Magnetic moments of Ba2GdReO6 (Fm-3m)

The starting structure is Materials Project mp-1207285.

VASP relaxed the atoms and the lattice in PBE+U, with PBE PAW potentials (O, Ba_sv_GW, Gd, Re), a 520 eV cutoff, Gaussian smearing of 0.05 eV, U = 6 eV on Gd f and 5×5×5 k-points along the computed cell's own vectors. The spins are collinear and spin–orbit coupling is left out, so no moment has an orbital part. An atom's moment is the part within a sphere round it, so the atoms' moments needn't add up to the cell's. In a test, a search of spin orders like the one below ended with antiparallel spins for three in four known antiferromagnets, and with parallel ones for seven in eight ferromagnets.

Computing times, on virtual CPUs of a shared Intel Xeon server
Method | k-points | Work | Runs | Total CPU time
PBE+U (VASP) | 5×5×5 | 1 cell of 10 atoms, relaxed | 5 | 97 min
A total includes any relaxation, mostly from another method's geometry, and further runs for band edges, spin states, other properties or references, whose cells and meshes can differ.

The PBE+U formation energy is against the pure elements, each relaxed by the same method. It includes the fitted corrections of Wang et al. (2021) that the Materials Project uses: −0.687 eV for each O. In a test on known compounds, such values lay typically 0.05 eV per atom from measured enthalpies, and over 0.18 in one case of ten. It doesn't show whether the crystal is stable against other compounds.

The crystal is cubic, Fm-3m (No. 225), with a = 8.516 Å. These and the sites are of the conventional cell, and the computed one has 10 atoms.

Element | Site | Position | Spin moment in PBE+U (μB)
O | 24e | 0, 0, 0.2330 | 0.02
Ba | 8c | 1/4, 1/4, 1/4 | 0.01
Gd | 4b | 0, 0, 1/2 | 6.88
Re | 4a | 0, 0, 0 | 1.46

Property | Method and value
Net spin moment of the 10-atom cell | PBE+U gives 8.99 μB
Formation energy | PBE+U gives −3.016 eV/atom
Volume | PBE+U gives 15.44 Å³ per atom

In PBE+U the state given has parallel spins, and no gap or one of under 0.1 eV. Its spins started with sizes of 7 μB on Gd and 1 μB on Re. The crystal was first relaxed from a start with parallel spins, and two other patterns of signs were then tried at that geometry. The first state is the one given. The nearest other had antiparallel spins that cancel, and lay 5 meV per atom of Gd or Re above it. So small a difference leaves the true order open. The relaxation kept the symmetry of the atoms and their starting spins. Any distortions of under 0.02 Å were then averaged out.